Relaxed structures: Sc3In2AlN6

Biaxial strain was applied to Sc3In2AlN6 in the (0001) plane. Positive strain is tensile. The atoms and the rest of the lattice relaxed, so that the only stress is the imposed one.

Sc3In2AlN6 (P3m1), -0.75% biaxial strain in the (0001) plane, relaxed in PBEsol (VASP):
{"group": "P3m1", "cell": {"a": 3.139, "c": 15.53}, "sites": [["Al", "1a", 0, 0, 0.3276], ["In", "1b", "1/3", "2/3", 0.4903], ["In", "1c", "2/3", "1/3", 0.668], ["N", "1a", 0, 0, 0.0884], ["N", "1a", 0, 0, 0.5788], ["N", "1b", "1/3", "2/3", 0.2552], ["N", "1b", "1/3", "2/3", 0.7569], ["N", "1c", "2/3", "1/3", 0.3979], ["N", "1c", "2/3", "1/3", 0.9214], ["Sc", "1a", 0, 0, 0.838], ["Sc", "1b", "1/3", "2/3", 0.0052], ["Sc", "1c", "2/3", "1/3", 0.1723]]}

Sc3In2AlN6 (P3m1), +0.75% biaxial strain in the (0001) plane, relaxed in PBEsol (VASP):
{"group": "P3m1", "cell": {"a": 3.187, "c": 15.42}, "sites": [["Al", "1a", 0, 0, 0.3277], ["In", "1b", "1/3", "2/3", 0.4906], ["In", "1c", "2/3", "1/3", 0.6681], ["N", "1a", 0, 0, 0.0882], ["N", "1a", 0, 0, 0.5789], ["N", "1b", "1/3", "2/3", 0.2549], ["N", "1b", "1/3", "2/3", 0.7568], ["N", "1c", "2/3", "1/3", 0.3981], ["N", "1c", "2/3", "1/3", 0.9212], ["Sc", "1a", 0, 0, 0.8378], ["Sc", "1b", "1/3", "2/3", 0.0051], ["Sc", "1c", "2/3", "1/3", 0.1723]]}

Sc3In2AlN6 (P3m1), +1.5% biaxial strain in the (0001) plane, relaxed in PBEsol (VASP):
{"group": "P3m1", "cell": {"a": 3.211, "c": 15.365}, "sites": [["Al", "1a", 0, 0, 0.3278], ["In", "1b", "1/3", "2/3", 0.4908], ["In", "1c", "2/3", "1/3", 0.6682], ["N", "1a", 0, 0, 0.0882], ["N", "1a", 0, 0, 0.579], ["N", "1b", "1/3", "2/3", 0.2548], ["N", "1b", "1/3", "2/3", 0.7568], ["N", "1c", "2/3", "1/3", 0.3982], ["N", "1c", "2/3", "1/3", 0.9211], ["Sc", "1a", 0, 0, 0.8378], ["Sc", "1b", "1/3", "2/3", 0.0051], ["Sc", "1c", "2/3", "1/3", 0.1723]]}

Sc3In2AlN6 (P3m1), +1.5% biaxial strain in the (0001) plane, other dimensions held, relaxed in PBEsol (VASP):
{"group": "P3m1", "cell": {"a": 3.211, "c": 15.475}, "sites": [["Al", "1a", 0, 0, 0.3278], ["In", "1b", "1/3", "2/3", 0.4908], ["In", "1c", "2/3", "1/3", 0.6682], ["N", "1a", 0, 0, 0.0881], ["N", "1a", 0, 0, 0.579], ["N", "1b", "1/3", "2/3", 0.2547], ["N", "1b", "1/3", "2/3", 0.7568], ["N", "1c", "2/3", "1/3", 0.3982], ["N", "1c", "2/3", "1/3", 0.9211], ["Sc", "1a", 0, 0, 0.8378], ["Sc", "1b", "1/3", "2/3", 0.0051], ["Sc", "1c", "2/3", "1/3", 0.1722]]}
